Relaxed structures: NiFe

A uniaxial stress strained NiFe along [100]. Positive strain is tensile. Indices refer to the conventional cell of the ordered crystal (Fmmm). On the cubic axes of the simpler crystal in which Fe and Ni aren't told apart, [100] is of the type <110>. The atoms and the rest of the lattice relaxed, so that the only stress is the imposed one.

NiFe (Fmmm), -2% uniaxial strain along [100], spin-polarized, relaxed in PBEsol:
{"group": "Fmmm", "cell": {"a": 4.82, "b": 7.133, "c": 9.975}, "sites": [["Fe", "8e", 0.25, 0.25, 0], ["Fe", "8i", 0, 0, 0.3674], ["Ni", "8f", 0.25, 0.25, 0.25], ["Ni", "8i", 0, 0, 0.1229]]}

NiFe (Fmmm), -1% uniaxial strain along [100], spin-polarized, relaxed in PBEsol:
{"group": "Fmmm", "cell": {"a": 4.869, "b": 7.086, "c": 9.983}, "sites": [["Fe", "8e", 0.25, 0.25, 0], ["Fe", "8i", 0, 0, 0.3675], ["Ni", "8f", 0.25, 0.25, 0.25], ["Ni", "8i", 0, 0, 0.123]]}

NiFe (Fmmm), +1% uniaxial strain along [100], spin-polarized, relaxed in PBEsol:
{"group": "Fmmm", "cell": {"a": 4.967, "b": 6.986, "c": 10.004}, "sites": [["Fe", "8e", 0.25, 0.25, 0], ["Fe", "8i", 0, 0, 0.3676], ["Ni", "8f", 0.25, 0.25, 0.25], ["Ni", "8i", 0, 0, 0.1232]]}

NiFe (Fmmm), +2% uniaxial strain along [100], spin-polarized, relaxed in PBEsol:
{"group": "Fmmm", "cell": {"a": 5.016, "b": 6.931, "c": 10.017}, "sites": [["Fe", "8e", 0.25, 0.25, 0], ["Fe", "8i", 0, 0, 0.3677], ["Ni", "8f", 0.25, 0.25, 0.25], ["Ni", "8i", 0, 0, 0.1233]]}

NiFe (Fmmm), +2% uniaxial strain along [100], other dimensions held, spin-polarized, relaxed in PBEsol:
{"group": "Fmmm", "cell": {"a": 5.016, "b": 7.036, "c": 9.993}, "sites": [["Fe", "8e", 0.25, 0.25, 0], ["Fe", "8i", 0, 0, 0.3676], ["Ni", "8f", 0.25, 0.25, 0.25], ["Ni", "8i", 0, 0, 0.1233]]}
